Relaxed structures: LiZn

The Li and Zn atoms of LiZn were arranged in different patterns on the sites that they share. All patterns used one cell of 8 atoms, and the atoms and the lattice relaxed.

LiZn (I41/amd), relaxed in PBEsol (GPAW):
{"group": "I4_1/amd", "origin": 2, "cell": {"a": 4.298, "c": 6.053}, "sites": [["Li", "4a", 0, 0.25, 0.875], ["Zn", "4b", 0, 0.25, 0.375]]}

LiZn (P4/mmm), relaxed in PBEsol (GPAW):
{"group": "P4/mmm", "cell": {"a": 3.016, "c": 3.098}, "sites": [["Li", "1a", 0, 0, 0], ["Zn", "1d", 0.5, 0.5, 0.5]]}

LiZn (Cmmm), relaxed in PBEsol (GPAW):
{"group": "Cmmm", "cell": {"a": 3.754, "b": 3.782, "c": 4.081}, "sites": [["Li", "2a", 0, 0, 0], ["Zn", "2c", 0, 0.5, 0.5]]}

LiZn (P42/mmc), relaxed in PBEsol (GPAW):
{"group": "P4_2/mmc", "cell": {"a": 4.273, "c": 6.173}, "sites": [["Li", "2d", 0, 0.5, 0.5], ["Li", "2f", 0.5, 0.5, 0.25], ["Zn", "2c", 0, 0.5, 0], ["Zn", "2e", 0, 0, 0.25]]}
